Relaxed structures: Cs2AgCuO4

One point defect at a time was put into Cs2AgCuO4: Cu vacancy; Cs vacancy (6-fold site). The perfect cell has 32 atoms. Its lattice was held, and the atoms relaxed.

Cs2AgCuO4 (Amm2), relaxed in r2SCAN:
{"group": "Amm2", "cell": {"a": 5.722, "b": 5.232, "c": 12.391}, "sites": [["Ag", "2a", 0, 0, 0.3068], ["Cs", "2a", 0, 0, 0.0019], ["Cs", "2b", 0.5, 0, 0.6219], ["Cu", "2b", 0.5, 0, 0.3108], ["O", "4c", 0.2652, 0, 0.4109], ["O", "4c", 0.2729, 0, 0.2069]]}

Cs2AgCuO4 (Amm2), relaxed in PBEsol:
{"group": "Amm2", "cell": {"a": 5.721, "b": 5.202, "c": 12.171}, "sites": [["Ag", "2a", 0, 0, 0.3066], ["Cs", "2a", 0, 0, 0.0021], ["Cs", "2b", 0.5, 0, 0.622], ["Cu", "2b", 0.5, 0, 0.311], ["O", "4c", 0.2641, 0, 0.4124], ["O", "4c", 0.2725, 0, 0.2053]]}

Cs2AgCuO4 (Amm2), relaxed in r2SCAN+rVV10:
{"group": "Amm2", "cell": {"a": 5.707, "b": 5.076, "c": 12.407}, "sites": [["Ag", "2a", 0, 0, 0.3067], ["Cs", "2a", 0, 0, 0.0035], ["Cs", "2b", 0.5, 0, 0.6198], ["Cu", "2b", 0.5, 0, 0.3111], ["O", "4c", 0.265, 0, 0.4109], ["O", "4c", 0.273, 0, 0.2071]]}

A neutral Cu vacancy in Cs2AgCuO4 (Amm2), 32-atom cell, spin-polarized, relaxed in r2SCAN:
{"group": "C2", "cell": {"a": 12.584, "b": 12.391, "c": 10.464, "beta": 114.57}, "sites": [["Ag", "4c", 0.2472, 0.4467, 0.8704], ["Ag", "4c", 0.2496, 0.941, 0.6245], ["Cs", "2a", 0, 0.6325, 0], ["Cs", "2b", 0, 0.6262, 0.5], ["Cs", "4c", 0.0019, 0.1174, 0.7622], ["Cs", "4c", 0.2408, 0.2453, 0.6167], ["Cs", "4c", 0.2439, 0.7547, 0.8716], ["Cu", "2b", 0, 0.9361, 0.5], ["Cu", "4c", 0.0009, 0.439, 0.2486], ["O", "4c", 0.1108, 0.5451, 0.808], ["O", "4c", 0.1129, 0.0401, 0.5551], ["O", "4c", 0.1152, 0.5421, 0.3048], ["O", "4c", 0.1166, 0.3377, 0.3064], ["O", "4c", 0.1175, 0.3397, 0.8073], ["O", "4c", 0.1176, 0.8362, 0.5571], ["O", "4c", 0.1286, 0.8378, 0.0738], ["O", "4c", 0.1291, 0.0561, 0.0667]]}

A neutral Cu vacancy in Cs2AgCuO4 (Amm2), 32-atom cell, spin-polarized, relaxed in PBEsol (doubtful):
{"group": "C2", "cell": {"a": 12.57, "b": 12.171, "c": 10.405, "beta": 114.45}, "sites": [["Ag", "4c", 0.242, 0.9457, 0.1254], ["Ag", "4c", 0.2478, 0.4414, 0.3767], ["Cs", "2a", 0, 0.6334, 0], ["Cs", "2b", 0, 0.6273, 0.5], ["Cs", "4c", 0.0023, 0.1168, 0.7687], ["Cs", "4c", 0.2393, 0.7577, 0.8717], ["Cs", "4c", 0.2418, 0.2446, 0.6211], ["Cu", "2b", 0, 0.9367, 0.5], ["Cu", "4c", 0.0044, 0.4393, 0.7508], ["O", "4c", 0.1118, 0.5431, 0.3073], ["O", "4c", 0.1134, 0.3378, 0.3089], ["O", "4c", 0.1142, 0.041, 0.555], ["O", "4c", 0.1175, 0.5445, 0.8074], ["O", "4c", 0.1189, 0.8364, 0.5562], ["O", "4c", 0.123, 0.3399, 0.8084], ["O", "4c", 0.1309, 0.0637, 0.0678], ["O", "4c", 0.1337, 0.8258, 0.075]]}

A neutral Cu vacancy in Cs2AgCuO4 (Amm2), 32-atom cell, spin-polarized, relaxed in r2SCAN+rVV10:
{"group": "C2", "cell": {"a": 12.492, "b": 12.407, "c": 10.152, "beta": 113.97}, "sites": [["Ag", "4c", 0.2485, 0.4472, 0.8706], ["Ag", "4c", 0.2499, 0.4406, 0.3756], ["Cs", "2a", 0, 0.6354, 0], ["Cs", "2b", 0, 0.6277, 0.5], ["Cs", "4c", 0.0026, 0.1203, 0.7601], ["Cs", "4c", 0.242, 0.2433, 0.6176], ["Cs", "4c", 0.2442, 0.753, 0.8725], ["Cu", "2b", 0, 0.9353, 0.5], ["Cu", "4c", 0.0001, 0.4385, 0.2478], ["O", "4c", 0.1114, 0.5446, 0.8089], ["O", "4c", 0.113, 0.0393, 0.5546], ["O", "4c", 0.1146, 0.5414, 0.304], ["O", "4c", 0.116, 0.3375, 0.3061], ["O", "4c", 0.118, 0.8358, 0.5564], ["O", "4c", 0.1189, 0.3398, 0.8079], ["O", "4c", 0.126, 0.8397, 0.0735], ["O", "4c", 0.1277, 0.0561, 0.0665]]}

A neutral Cs vacancy (6-fold site) in Cs2AgCuO4 (Amm2), 32-atom cell, spin-polarized, relaxed in r2SCAN:
{"group": "C2", "cell": {"a": 12.584, "b": 12.391, "c": 10.464, "beta": 114.57}, "sites": [["Ag", "4c", 0.2499, 0.447, 0.8729], ["Ag", "4c", 0.25, 0.4394, 0.379], ["Cs", "2b", 0, 0.6269, 0.5], ["Cs", "4c", 0.0008, 0.131, 0.2526], ["Cs", "4c", 0.2307, 0.742, 0.3509], ["Cs", "4c", 0.234, 0.7478, 0.8777], ["Cu", "2a", 0, 0.9467, 0], ["Cu", "2b", 0, 0.9369, 0.5], ["Cu", "4c", 0, 0.4381, 0.7468], ["O", "4c", 0.1114, 0.5421, 0.7955], ["O", "4c", 0.1141, 0.0398, 0.5552], ["O", "4c", 0.1148, 0.5386, 0.3204], ["O", "4c", 0.1149, 0.0489, 0.0586], ["O", "4c", 0.1154, 0.8471, 0.0555], ["O", "4c", 0.1163, 0.3374, 0.3098], ["O", "4c", 0.1166, 0.8368, 0.5593], ["O", "4c", 0.1198, 0.3404, 0.8103]]}

A neutral Cs vacancy (6-fold site) in Cs2AgCuO4 (Amm2), 32-atom cell, spin-polarized, relaxed in PBEsol:
{"group": "C2", "cell": {"a": 12.57, "b": 12.171, "c": 10.405, "beta": 114.45}, "sites": [["Ag", "4c", 0.2499, 0.4473, 0.8727], ["Ag", "4c", 0.25, 0.9396, 0.6208], ["Cs", "2b", 0, 0.6264, 0.5], ["Cs", "4c", 0.0011, 0.1309, 0.2524], ["Cs", "4c", 0.2309, 0.7419, 0.3503], ["Cs", "4c", 0.2335, 0.7477, 0.8781], ["Cu", "2a", 0, 0.9466, 0], ["Cu", "2b", 0, 0.937, 0.5], ["Cu", "4c", 0.0001, 0.4379, 0.7462], ["O", "4c", 0.1116, 0.5437, 0.7946], ["O", "4c", 0.1144, 0.0416, 0.5555], ["O", "4c", 0.115, 0.5399, 0.3214], ["O", "4c", 0.1152, 0.0506, 0.0585], ["O", "4c", 0.1159, 0.8456, 0.0555], ["O", "4c", 0.1169, 0.3359, 0.3105], ["O", "4c", 0.117, 0.8354, 0.56], ["O", "4c", 0.1204, 0.3389, 0.8102]]}

A neutral Cs vacancy (6-fold site) in Cs2AgCuO4 (Amm2), 32-atom cell, spin-polarized, relaxed in r2SCAN+rVV10:
{"group": "C2", "cell": {"a": 12.492, "b": 12.407, "c": 10.152, "beta": 113.97}, "sites": [["Ag", "4c", 0.2498, 0.447, 0.874], ["Ag", "4c", 0.25, 0.9398, 0.622], ["Cs", "2b", 0, 0.6281, 0.5], ["Cs", "4c", 0.0004, 0.1331, 0.2524], ["Cs", "4c", 0.2323, 0.7411, 0.3528], ["Cs", "4c", 0.2345, 0.7459, 0.877], ["Cu", "2a", 0, 0.9462, 0], ["Cu", "2b", 0, 0.9368, 0.5], ["Cu", "4c", 0.0002, 0.4382, 0.2501], ["O", "4c", 0.1112, 0.5421, 0.7996], ["O", "4c", 0.114, 0.0398, 0.5552], ["O", "4c", 0.1148, 0.5388, 0.3163], ["O", "4c", 0.1149, 0.0485, 0.0584], ["O", "4c", 0.1155, 0.8468, 0.0563], ["O", "4c", 0.1167, 0.3377, 0.3086], ["O", "4c", 0.1167, 0.8369, 0.5582], ["O", "4c", 0.1197, 0.3406, 0.8117]]}
